Relaxed structures: TiVSe2Te2

Sheets with different numbers of (001) layers were taken from layered TiVSe2Te2, stacked as in the bulk. Indices refer to the conventional cell of the ordered crystal (Pm). On the hexagonal axes of the simpler crystal in which Ti and V aren't told apart, (001) is of the type {0001}. Each sheet stands free in vacuum, and its atoms and in-plane lattice relaxed.

A sheet of TiVSe2Te2 (Pm), 1 layer, spin-polarized, relaxed in PBE+D3(BJ) (VASP):
6
Lattice="3.5256 0 0 0 6.0748 0 0 0 16.3227" pbc="T T F"
Se 1.763 0.967 6.512
Se 0 4.071 6.493
Ti 1.763 3.025 7.931
V 0 0.019 7.993
Te 0 2.03 9.842
Te 1.763 5.073 9.809

A sheet of TiVSe2Te2 (Pm), 2 layers, spin-polarized, relaxed in PBE+D3(BJ) (VASP):
12
Lattice="3.5207 0 0 0 6.0819 0 0 0 22.5251" pbc="T T F"
Se 1.76 0.972 6.485
Se 0 4.082 6.467
Ti 1.76 3.032 7.909
V 0 0.022 7.974
Te 0 2.033 9.803
Te 1.76 5.083 9.773
Se 0 4.103 12.726
Se 1.76 1.002 12.753
V 0 0.038 14.208
Ti 1.76 3.061 14.175
Te 1.76 5.115 16.034
Te 0 2.052 16.068
